Relaxed structures: NbSe2

Biaxial strain was applied to NbSe2 in the (0001) plane. Positive strain is tensile. The atoms and the rest of the lattice relaxed, so that the only stress is the imposed one.

NbSe2 (P63/mmc), -1% biaxial strain in the (0001) plane, relaxed in r2SCAN+D3(BJ) (VASP):
{"group": "P6_3/mmc", "cell": {"a": 3.425, "c": 12.633}, "sites": [["Nb", "2b", 0, 0, 0.25], ["Se", "4f", "1/3", "2/3", 0.1178]]}

NbSe2 (P63/mmc), -1% biaxial strain in the (0001) plane, relaxed in PBE+D3(BJ) (VASP):
{"group": "P6_3/mmc", "cell": {"a": 3.391, "c": 12.219}, "sites": [["Nb", "2b", 0, 0, 0.25], ["Se", "4f", "1/3", "2/3", 0.1116]]}

NbSe2 (P63/mmc), -0.5% biaxial strain in the (0001) plane, relaxed in r2SCAN+D3(BJ) (VASP):
{"group": "P6_3/mmc", "cell": {"a": 3.443, "c": 12.592}, "sites": [["Nb", "2b", 0, 0, 0.25], ["Se", "4f", "1/3", "2/3", 0.1178]]}

NbSe2 (P63/mmc), -0.5% biaxial strain in the (0001) plane, relaxed in PBE+D3(BJ) (VASP):
{"group": "P6_3/mmc", "cell": {"a": 3.408, "c": 12.192}, "sites": [["Nb", "2b", 0, 0, 0.25], ["Se", "4f", "1/3", "2/3", 0.1119]]}

NbSe2 (P63/mmc), +0.5% biaxial strain in the (0001) plane, relaxed in r2SCAN+D3(BJ) (VASP):
{"group": "P6_3/mmc", "cell": {"a": 3.477, "c": 12.517}, "sites": [["Nb", "2b", 0, 0, 0.25], ["Se", "4f", "1/3", "2/3", 0.118]]}

NbSe2 (P63/mmc), +0.5% biaxial strain in the (0001) plane, relaxed in PBE+D3(BJ) (VASP):
{"group": "P6_3/mmc", "cell": {"a": 3.442, "c": 12.143}, "sites": [["Nb", "2b", 0, 0, 0.25], ["Se", "4f", "1/3", "2/3", 0.1124]]}

NbSe2 (P63/mmc), +1% biaxial strain in the (0001) plane, relaxed in r2SCAN+D3(BJ) (VASP):
{"group": "P6_3/mmc", "cell": {"a": 3.495, "c": 12.483}, "sites": [["Nb", "2b", 0, 0, 0.25], ["Se", "4f", "1/3", "2/3", 0.1181]]}

NbSe2 (P63/mmc), +1% biaxial strain in the (0001) plane, relaxed in PBE+D3(BJ) (VASP):
{"group": "P6_3/mmc", "cell": {"a": 3.46, "c": 12.117}, "sites": [["Nb", "2b", 0, 0, 0.25], ["Se", "4f", "1/3", "2/3", 0.1126]]}

NbSe2 (P63/mmc), +1% biaxial strain in the (0001) plane, other dimensions held, relaxed in r2SCAN+D3(BJ) (VASP):
{"group": "P6_3/mmc", "cell": {"a": 3.495, "c": 12.553}, "sites": [["Nb", "2b", 0, 0, 0.25], ["Se", "4f", "1/3", "2/3", 0.1187]]}

NbSe2 (P63/mmc), +1% biaxial strain in the (0001) plane, other dimensions held, relaxed in PBE+D3(BJ) (VASP):
{"group": "P6_3/mmc", "cell": {"a": 3.46, "c": 12.169}, "sites": [["Nb", "2b", 0, 0, 0.25], ["Se", "4f", "1/3", "2/3", 0.1131]]}
